Relaxed structures: CsTcF6

Biaxial strain was applied to CsTcF6 in the (0001) plane. Positive strain is tensile. Indices refer to the conventional cell of the ordered crystal (R-3m). The atoms and the rest of the lattice relaxed, so that the only stress is the imposed one.

CsTcF6 (R-3m), relaxed in PBEsol (VASP) (doubtful: two programs disagree under PBEsol):
{"group": "R-3m", "cell": {"a": 5.642, "c": 15.788}, "sites": [["Cs", "3a", 0, 0, 0], ["F", "18h", 0.021, 0.5105, 0.0977], ["Tc", "3b", 0, 0, 0.5]]}

CsTcF6 (R-3m), -3% biaxial strain in the (0001) plane, relaxed in r2SCAN (VASP):
{"group": "R-3m", "cell": {"a": 5.468, "c": 16.148}, "sites": [["Cs", "3a", 0, 0, 0], ["F", "18h", 0.012, 0.506, 0.0987], ["Tc", "3b", 0, 0, 0.5]]}

CsTcF6 (R-3m), -3% biaxial strain in the (0001) plane, relaxed in PBEsol (VASP):
{"group": "R-3m", "cell": {"a": 5.473, "c": 16.231}, "sites": [["Cs", "3a", 0, 0, 0], ["F", "18h", 0.0129, 0.5065, 0.0991], ["Tc", "3b", 0, 0, 0.5]]}

CsTcF6 (R-3m), -1.5% biaxial strain in the (0001) plane, relaxed in r2SCAN (VASP):
{"group": "R-3m", "cell": {"a": 5.552, "c": 15.873}, "sites": [["Cs", "3a", 0, 0, 0], ["F", "18h", 0.0158, 0.5079, 0.0979], ["Tc", "3b", 0, 0, 0.5]]}

CsTcF6 (R-3m), -1.5% biaxial strain in the (0001) plane, relaxed in PBEsol (VASP):
{"group": "R-3m", "cell": {"a": 5.558, "c": 15.997}, "sites": [["Cs", "3a", 0, 0, 0], ["F", "18h", 0.0169, 0.5085, 0.0984], ["Tc", "3b", 0, 0, 0.5]]}

CsTcF6 (R-3m), +1.5% biaxial strain in the (0001) plane, relaxed in r2SCAN (VASP):
{"group": "R-3m", "cell": {"a": 5.721, "c": 15.43}, "sites": [["Cs", "3a", 0, 0, 0], ["F", "18h", 0.0237, 0.5119, 0.0965], ["Tc", "3b", 0, 0, 0.5]]}

CsTcF6 (R-3m), +1.5% biaxial strain in the (0001) plane, relaxed in PBEsol (VASP):
{"group": "R-3m", "cell": {"a": 5.727, "c": 15.61}, "sites": [["Cs", "3a", 0, 0, 0], ["F", "18h", 0.0251, 0.5125, 0.0971], ["Tc", "3b", 0, 0, 0.5]]}

CsTcF6 (R-3m), +3% biaxial strain in the (0001) plane, relaxed in r2SCAN (VASP) (doubtful: two programs disagree under PBEsol):
{"group": "R-3m", "cell": {"a": 5.806, "c": 15.259}, "sites": [["Cs", "3a", 0, 0, 0], ["F", "18h", 0.0277, 0.5139, 0.0959], ["Tc", "3b", 0, 0, 0.5]]}

CsTcF6 (R-3m), +3% biaxial strain in the (0001) plane, relaxed in PBEsol (VASP) (doubtful: two programs disagree under PBEsol):
{"group": "R-3m", "cell": {"a": 5.811, "c": 15.461}, "sites": [["Cs", "3a", 0, 0, 0], ["F", "18h", 0.0291, 0.5145, 0.0966], ["Tc", "3b", 0, 0, 0.5]]}

CsTcF6 (R-3m), +3% biaxial strain in the (0001) plane, other dimensions held, relaxed in r2SCAN (VASP):
{"group": "R-3m", "cell": {"a": 5.806, "c": 15.632}, "sites": [["Cs", "3a", 0, 0, 0], ["F", "18h", 0.0285, 0.5143, 0.0972], ["Tc", "3b", 0, 0, 0.5]]}

CsTcF6 (R-3m), +3% biaxial strain in the (0001) plane, other dimensions held, relaxed in PBEsol (VASP):
{"group": "R-3m", "cell": {"a": 5.811, "c": 15.789}, "sites": [["Cs", "3a", 0, 0, 0], ["F", "18h", 0.0297, 0.5148, 0.0978], ["Tc", "3b", 0, 0, 0.5]]}
